Relaxed structures: Cs2SnPbSe6

Biaxial strain was applied to Cs2SnPbSe6 in the (001) plane. Positive strain is tensile. Indices refer to the conventional cell of the ordered crystal (P1). The atoms and the rest of the lattice relaxed, so that the only stress is the imposed one.

Cs2SnPbSe6 (P1), -2% biaxial strain in the (001) plane, relaxed in r2SCAN (VASP):
10
Lattice="-7.1345 0.0615 -0.0532 2.1522 -7.0752 0.0736 3.4751 2.1588 7.2042" pbc="T T T"
Se -2.902 -5.395 0.449
Sn -4.237 -3.241 0.536
Se 0.666 -4.355 1.684
Cs 0.001 -0.561 2.562
Se -3.659 -1.872 2.708
Se 2.154 -3.036 4.41
Cs -1.518 -4.312 4.659
Se -2.047 -0.428 5.62
Pb 2.742 -1.632 6.685
Se 1.265 0.558 6.811

Cs2SnPbSe6 (P1), -2% biaxial strain in the (001) plane, relaxed in PBEsol (VASP):
10
Lattice="-7.0803 -0.0015 -0.0413 2.0749 -6.8718 0.0944 3.4562 2.1065 7.0754" pbc="T T T"
Se -2.901 -5.364 0.443
Sn -4.225 -3.202 0.533
Se 0.634 -4.184 1.757
Cs 0.008 -0.535 2.52
Se -3.624 -1.836 2.683
Se 2.073 -2.969 4.315
Cs -1.577 -4.238 4.605
Se -2.051 -0.493 5.476
Pb 2.699 -1.604 6.597
Se 1.22 0.59 6.715

Cs2SnPbSe6 (P1), -2% biaxial strain in the (001) plane, relaxed in HSE06 (VASP) (doubtful: it relaxed to a cell whose proportions differ from the given one's by over 8%):
10
Lattice="-7.1351 0.0918 0.0467 2.1783 -7.5518 -0.1383 3.3696 2.4701 6.981" pbc="T T T"
Se -2.896 -5.59 0.411
Sn -4.243 -3.466 0.493
Se 0.697 -4.664 1.537
Cs -0.023 -0.553 2.417
Se -3.69 -1.994 2.574
Se 2.105 -3.05 4.234
Cs -1.573 -4.46 4.464
Se -2.174 -0.259 5.416
Pb 2.666 -1.53 6.39
Se 1.194 0.617 6.511

Cs2SnPbSe6 (P1), -1% biaxial strain in the (001) plane, relaxed in r2SCAN (VASP):
10
Lattice="-7.2074 0.0624 -0.0324 2.1743 -7.1475 0.029 3.4886 2.2212 7.117" pbc="T T T"
Se -2.927 -5.419 0.463
Sn -4.281 -3.277 0.513
Se 0.693 -4.412 1.654
Cs -0.004 -0.573 2.516
Se -3.718 -1.875 2.662
Se 2.17 -3.037 4.35
Cs -1.553 -4.312 4.589
Se -2.108 -0.384 5.539
Pb 2.752 -1.604 6.599
Se 1.254 0.572 6.683

Cs2SnPbSe6 (P1), -1% biaxial strain in the (001) plane, relaxed in PBEsol (VASP):
10
Lattice="-7.1527 -0.0014 -0.0211 2.0962 -6.9419 0.0482 3.4707 2.1703 6.9918" pbc="T T T"
Se -2.929 -5.387 0.453
Sn -4.266 -3.233 0.508
Se 0.665 -4.231 1.732
Cs 0.001 -0.548 2.471
Se -3.683 -1.837 2.636
Se 2.084 -2.965 4.252
Cs -1.616 -4.236 4.537
Se -2.111 -0.453 5.395
Pb 2.711 -1.579 6.515
Se 1.215 0.605 6.594

Cs2SnPbSe6 (P1), -1% biaxial strain in the (001) plane, relaxed in HSE06 (VASP) (doubtful: it relaxed to a cell whose proportions differ from the given one's by over 8%):
10
Lattice="-7.2083 0.0933 0.0694 2.2013 -7.6298 -0.1656 3.3824 2.5175 6.8974" pbc="T T T"
Se -2.927 -5.619 0.423
Sn -4.289 -3.505 0.482
Se 0.723 -4.726 1.513
Cs -0.021 -0.545 2.396
Se -3.742 -2.012 2.543
Se 2.118 -3.059 4.18
Cs -1.614 -4.497 4.395
Se -2.234 -0.228 5.352
Pb 2.677 -1.519 6.314
Se 1.186 0.616 6.408

Cs2SnPbSe6 (P1), +1% biaxial strain in the (001) plane, relaxed in r2SCAN (VASP):
10
Lattice="-7.3535 0.0654 0.0093 2.2197 -7.2971 -0.0569 3.5172 2.3401 6.9512" pbc="T T T"
Se -2.985 -5.469 0.481
Sn -4.37 -3.349 0.472
Se 0.746 -4.523 1.595
Cs -0.004 -0.585 2.438
Se -3.829 -1.892 2.576
Se 2.201 -3.041 4.232
Cs -1.63 -4.333 4.453
Se -2.223 -0.303 5.389
Pb 2.774 -1.555 6.433
Se 1.238 0.592 6.449

Cs2SnPbSe6 (P1), +1% biaxial strain in the (001) plane, relaxed in PBEsol (VASP):
10
Lattice="-7.2978 0.0002 0.0179 2.1401 -7.0869 -0.0308 3.5025 2.2827 6.8294" pbc="T T T"
Se -2.987 -5.439 0.471
Sn -4.344 -3.299 0.464
Se 0.727 -4.326 1.693
Cs -0.002 -0.558 2.389
Se -3.798 -1.849 2.555
Se 2.097 -2.963 4.133
Cs -1.704 -4.265 4.398
Se -2.222 -0.392 5.243
Pb 2.742 -1.546 6.362
Se 1.213 0.616 6.374

Cs2SnPbSe6 (P1), +1% biaxial strain in the (001) plane, relaxed in HSE06 (VASP) (doubtful: it relaxed to a cell whose proportions differ from the given one's by over 8%):
10
Lattice="-7.355 0.0976 0.1113 2.2485 -7.7904 -0.221 3.4133 2.6125 6.7461" pbc="T T T"
Se -2.989 -5.683 0.435
Sn -4.385 -3.592 0.464
Se 0.768 -4.844 1.465
Cs -0.01 -0.524 2.358
Se -3.838 -2.056 2.485
Se 2.143 -3.074 4.083
Cs -1.695 -4.581 4.265
Se -2.342 -0.171 5.234
Pb 2.708 -1.489 6.17
Se 1.174 0.614 6.223

Cs2SnPbSe6 (P1), +2% biaxial strain in the (001) plane, relaxed in r2SCAN (VASP):
10
Lattice="-7.4263 0.0662 0.0281 2.2417 -7.3695 -0.0954 3.5344 2.394 6.8755" pbc="T T T"
Se -3.015 -5.496 0.485
Sn -4.415 -3.386 0.454
Se 0.769 -4.576 1.568
Cs 0 -0.584 2.406
Se -3.881 -1.905 2.538
Se 2.214 -3.043 4.179
Cs -1.67 -4.353 4.387
Se -2.275 -0.269 5.32
Se 1.233 0.599 6.347
Pb 2.789 -1.533 6.357

Cs2SnPbSe6 (P1), +2% biaxial strain in the (001) plane, relaxed in PBEsol (VASP):
10
Lattice="-7.37 0.0002 0.0366 2.1613 -7.157 -0.0625 3.5199 2.3301 6.7519" pbc="T T T"
Sn -4.379 -3.331 0.445
Se -3.018 -5.467 0.48
Se 0.759 -4.37 1.681
Cs -0.001 -0.555 2.356
Se -3.856 -1.857 2.521
Se 2.097 -2.963 4.075
Cs -1.752 -4.294 4.327
Se -2.272 -0.372 5.174
Pb 2.762 -1.54 6.293
Se 1.217 0.614 6.278

Cs2SnPbSe6 (P1), +2% biaxial strain in the (001) plane, relaxed in HSE06 (VASP) (doubtful: it relaxed to a cell whose proportions differ from the given one's by over 8%):
10
Lattice="-7.4281 0.0988 0.1326 2.2713 -7.868 -0.2498 3.4296 2.6589 6.6783" pbc="T T T"
Se -3.024 -5.718 0.432
Sn -4.437 -3.641 0.459
Se 0.785 -4.898 1.44
Cs -0.004 -0.503 2.345
Se -3.881 -2.086 2.458
Se 2.153 -3.076 4.037
Cs -1.735 -4.63 4.203
Se -2.39 -0.147 5.183
Pb 2.726 -1.469 6.1
Se 1.17 0.616 6.148

Cs2SnPbSe6 (P1), +2% biaxial strain in the (001) plane, other dimensions held, relaxed in r2SCAN (VASP):
10
Lattice="-7.4264 0.066 -0.0109 2.2418 -7.3692 -0.0159 3.5713 2.3283 7.031" pbc="T T T"
Se -3.022 -5.507 0.466
Sn -4.416 -3.389 0.479
Se 0.753 -4.56 1.611
Cs 0.014 -0.587 2.473
Se -3.856 -1.952 2.604
Se 2.236 -3.066 4.3
Cs -1.638 -4.408 4.522
Se -2.227 -0.348 5.476
Pb 2.821 -1.6 6.527
Se 1.271 0.542 6.563

Cs2SnPbSe6 (P1), +2% biaxial strain in the (001) plane, other dimensions held, relaxed in PBEsol (VASP):
10
Lattice="-7.37 0.0002 -0.0007 2.1613 -7.1571 0.0035 3.5548 2.2771 6.9086" pbc="T T T"
Se -3.025 -5.475 0.451
Sn -4.39 -3.336 0.469
Se 0.736 -4.353 1.711
Cs 0.014 -0.556 2.425
Se -3.822 -1.907 2.578
Se 2.129 -2.979 4.195
Cs -1.712 -4.334 4.461
Se -2.229 -0.438 5.326
Pb 2.785 -1.59 6.453
Se 1.245 0.57 6.489

Cs2SnPbSe6 (P1), +2% biaxial strain in the (001) plane, other dimensions held, relaxed in HSE06 (VASP) (doubtful: it relaxed to a cell whose proportions differ from the given one's by over 8%):
10
Lattice="-7.4276 0.0984 0.0969 2.2704 -7.8672 -0.2053 3.4626 2.6199 6.8169" pbc="T T T"
Se -3.027 -5.722 0.413
Sn -4.434 -3.636 0.465
Se 0.774 -4.887 1.463
Cs 0.003 -0.515 2.398
Se -3.867 -2.114 2.501
Se 2.177 -3.089 4.134
Cs -1.703 -4.648 4.304
Se -2.35 -0.195 5.31
Pb 2.752 -1.516 6.24
Se 1.202 0.578 6.314
